Trigonal KNa2BiBr6 from first principles

The starting structure is a calculated one from the Alexandria database (agm004955973).

How was it computed?
HSE06: hybrid DFT (our DFT code), gave the structure
r2SCAN: meta-GGA DFT (our DFT code), relaxed for itself
MACE-MPA-0: machine-learned potential, relaxed for itself
revTPSS: meta-GGA DFT (VASP), at the HSE06 geometry

Computing times, on virtual CPUs of a shared AMD EPYC server
Method | k-points | One run
HSE06 (our DFT code) | 3×3×3 | 67 s on 2 CPUs
r2SCAN (our DFT code) | 4×4×4 | 66 s on 1 CPU
revTPSS (VASP) | 4×4×4 | not given
TASK (GPAW) | 4×4×4 | not given
HISS (our DFT code) | 2×2×2 | 70 s on 1 CPU
HSE06+BSE (VASP) | 4×4×4 | not given
MACE-MPA-0 | n/a | under 1 s on 1 CPU
One run is the wall time to compute the 10-atom cell from scratch, at fixed geometry with those k-points, plus any analysis of its bands, orbitals and charges, which differs between methods. Semilocal runs correct the energies, forces and stresses of HSE06 (our DFT code) and HISS (our DFT code) for a coarse k-mesh, and a single run's time leaves them out. The time of a method with +BSE in its name includes its semilocal bands and screening, but not the run whose gap it borrows.

Spin-orbit coupling is left out of the properties listed below, though the crystal holds Bi. The formation energy's elemental references include the Br2 molecule.

Where are the atoms?
The crystal is trigonal, R3 (No. 146, hexagonal axes), with a = 7.624 Å, c = 20.680 Å. Its sites are Na 3a (0, 0, 0.1971), 3a (0, 0, 0.7129); K 3a (0, 0, 0.0008); Br 9b (0.0114, 0.3309, 0.1128), 9b (0.2907, 0.3600, 0.2721); Bi 3a (0, 0, 0.5179). K has 6 Br at 3.24 to 3.39 Å; Na has 6 Br at 2.96 to 3.12 Å; Bi has 6 Br at 2.85 to 2.91 Å.

What does the calculation predict?
Property | HSE06 | r2SCAN | MACE-MPA-0 | revTPSS
Band gap (eV) | 4.52 | 4.02 | n/a | 3.85
Formation energy (eV/atom) | −1.436 | −1.565 | −1.448 | n/a
Volume per atom (Å³) | 34.70 | 33.89 | 35.55 | n/a
Bulk modulus (GPa) | n/a | n/a | 14 | n/a
Harmonic-mean electron mass (m_e) | n/a | 1.413 | n/a | 1.460
Harmonic-mean hole mass (m_e) | n/a | 3.09 | n/a | 3.45

In HSE06 the gap is indirect. Local-orbital LDA in the program SIESTA disagrees on the volume per atom, giving 30.84 Å³. Excitons were added by the Bethe-Salpeter equation (HSE06+BSE, in VASP), on PBEsol bands moved rigidly to the gap of HSE06. In tests, such excitons' binding energies lay up to 35% above those of published calculations. The ions are held still. In a polar crystal their screening weakens the real binding, at times severalfold if it is well under 1 eV. The equation's k-mesh and limited bands can put its refractive index 5% off, or 10% near the absorption edge. HSE06's gap is often 1 to 3 eV too narrow in a wide-gap crystal, and about 1 eV in a thin film, which puts the excitons too low by as much, and an index up to 15% too high. In HSE06+BSE, the lowest direct exciton's binding energy is 1.25 eV, the lowest bright exciton's energy is 3.35 eV and the mean refractive index at 589 nm is 2.14. The binding energy counts from the smallest direct gap, and that exciton is bright.

What is known of its stability?
At 0 K, HSE06 finds no imaginary vibration at the zone centre.